Crystal record: Mo3Cr2 (P4/mmm)

This crystal was built from W3Cr2 (P4/mmm) by replacing W by Mo.

The geometry is from r2SCAN (VASP, 450 eV cutoff) under symmetry constraints. Values from PBEsol (VASP), the machine-learned potential PET-OMat-S and mBEEF (VASP) follow a separate relaxation.

Computing times, on virtual CPUs of a shared Intel Xeon server
Method | k-points | One run
r2SCAN (VASP) | 10×10×2 | not given
r2SCAN (GPAW) | 10×10×2 | 4.3 min on 8 CPUs
PBEsol (VASP) | 10×10×2 | not given
mBEEF (VASP) | 10×10×2 | not given
SCAN (VASP) | 10×10×2 | not given
PET-OMat-S | n/a | under 1 s on 1 CPU
One run is the wall time to compute the 10-atom cell from scratch, at fixed geometry with those k-points, plus any analysis of its bands, orbitals and charges, which differs between methods.

The properties listed below are for a state with no moment on Cr. mBEEF is a meta-GGA that was fitted to molecules, solids and adsorption together. The density of states is a broadened average over interpolated bands, and can be 20% or more from the value at the Fermi level itself.

{"space_group": "P4/mmm (No. 123)", "abc_angstrom": [3.036, 3.036, 15.166], "angles": [90, 90, 90], "sites": [["Cr", "2h", 0.5, 0.5, 0.0982], ["Cr", "2h", 0.5, 0.5, 0.295], ["Mo", "1a", 0, 0, 0], ["Mo", "1d", 0.5, 0.5, 0.5], ["Mo", "2g", 0, 0, 0.1963], ["Mo", "2g", 0, 0, 0.393]]}

At 0 K, PET-OMat-S finds no imaginary vibration in a supercell of 40 atoms. In r2SCAN it is unstable against its elements.

Method | Formation energy (eV/atom) | Volume per atom (Å³) | Bulk modulus (GPa) | Density of states at E_F (states/eV per atom)
r2SCAN | 0.177 | 13.98 | n/a | 0.56
PBEsol | 0.066 | 13.72 | n/a | 0.64
PET-OMat-S | 0.064 | 14.16 | 235 | n/a
mBEEF | 0.160 | 13.71 | n/a | 0.49

It has no band gap in r2SCAN, and the states at the Fermi level are mainly Cr d and Mo d.